Relaxed structures: CeNi

The crystal structure of CeNi was changed from Cmcm to CsCl type or CuPt type. The composition was held, and the atoms and the lattice relaxed within each structure's symmetry.

CeNi (Cmcm), relaxed in PBEsol (our DFT code):
{"group": "Cmcm", "cell": {"a": 3.495, "b": 10.595, "c": 4.134}, "sites": [["Ce", "4c", 0, 0.1399, 0.75], ["Ni", "4c", 0, 0.424, 0.75]]}

CeNi (Cmcm), relaxed in optB86b-vdW (VASP):
{"group": "Cmcm", "cell": {"a": 3.564, "b": 10.568, "c": 4.197}, "sites": [["Ce", "4c", 0, 0.1384, 0.75], ["Ni", "4c", 0, 0.4194, 0.75]]}

CeNi (Cmcm), relaxed in OFR2 (VASP):
{"group": "Cmcm", "cell": {"a": 3.532, "b": 10.628, "c": 4.137}, "sites": [["Ce", "4c", 0, 0.1365, 0.75], ["Ni", "4c", 0, 0.419, 0.75]]}

CeNi (Cmcm), relaxed in r2SCAN (VASP):
{"group": "Cmcm", "cell": {"a": 3.526, "b": 10.845, "c": 4.18}, "sites": [["Ce", "4c", 0, 0.1349, 0.75], ["Ni", "4c", 0, 0.4198, 0.75]]}

CeNi (Cmcm), relaxed in HSE06 (our DFT code):
{"group": "Cmcm", "cell": {"a": 3.445, "b": 11.122, "c": 4.159}, "sites": [["Ce", "4c", 0, 0.1318, 0.75], ["Ni", "4c", 0, 0.421, 0.75]]}

CeNi (Cmcm), relaxed in HSEsol+SOC (our DFT code):
{"group": "Cmcm", "cell": {"a": 3.405, "b": 10.981, "c": 4.117}, "sites": [["Ce", "4c", 0, 0.1326, 0.75], ["Ni", "4c", 0, 0.4218, 0.75]]}

CeNi (Pm-3m), unstable to distortion according to a learned potential, relaxed in LDA (GPAW):
{"group": "Pm-3m", "cell": {"a": 3.314}, "sites": [["Ce", "1a", 0, 0, 0], ["Ni", "1b", 0.5, 0.5, 0.5]]}

CeNi (Pm-3m), unstable to distortion according to a learned potential, relaxed in optB86b-vdW (VASP):
{"group": "Pm-3m", "cell": {"a": 3.38}, "sites": [["Ce", "1a", 0, 0, 0], ["Ni", "1b", 0.5, 0.5, 0.5]]}

CeNi (Pm-3m), unstable to distortion according to a learned potential, relaxed in OFR2 (VASP):
{"group": "Pm-3m", "cell": {"a": 3.356}, "sites": [["Ce", "1a", 0, 0, 0], ["Ni", "1b", 0.5, 0.5, 0.5]]}

CeNi (Pm-3m), unstable to distortion according to a learned potential, relaxed in r2SCAN (VASP):
{"group": "Pm-3m", "cell": {"a": 3.388}, "sites": [["Ce", "1a", 0, 0, 0], ["Ni", "1b", 0.5, 0.5, 0.5]]}

CeNi (Pm-3m), unstable to distortion according to a learned potential, relaxed in HSE06 (our DFT code):
{"group": "Pm-3m", "cell": {"a": 3.375}, "sites": [["Ce", "1a", 0, 0, 0], ["Ni", "1b", 0.5, 0.5, 0.5]]}

CeNi (Pm-3m), unstable to distortion according to a learned potential, relaxed in HSEsol+SOC (our DFT code):
{"group": "Pm-3m", "cell": {"a": 3.336}, "sites": [["Ce", "1a", 0, 0, 0], ["Ni", "1b", 0.5, 0.5, 0.5]]}

CeNi (R-3m), unstable to distortion according to a learned potential, relaxed in OFR2 (VASP):
{"group": "R-3m", "cell": {"a": 2.917, "c": 13.963}, "sites": [["Ce", "3a", 0, 0, 0], ["Ni", "3b", 0, 0, 0.5]]}

CeNi (R-3m), unstable to distortion according to a learned potential, relaxed in HSEsol+SOC (our DFT code):
{"group": "R-3m", "cell": {"a": 2.967, "c": 13.557}, "sites": [["Ce", "3a", 0, 0, 0], ["Ni", "3b", 0, 0, 0.5]]}
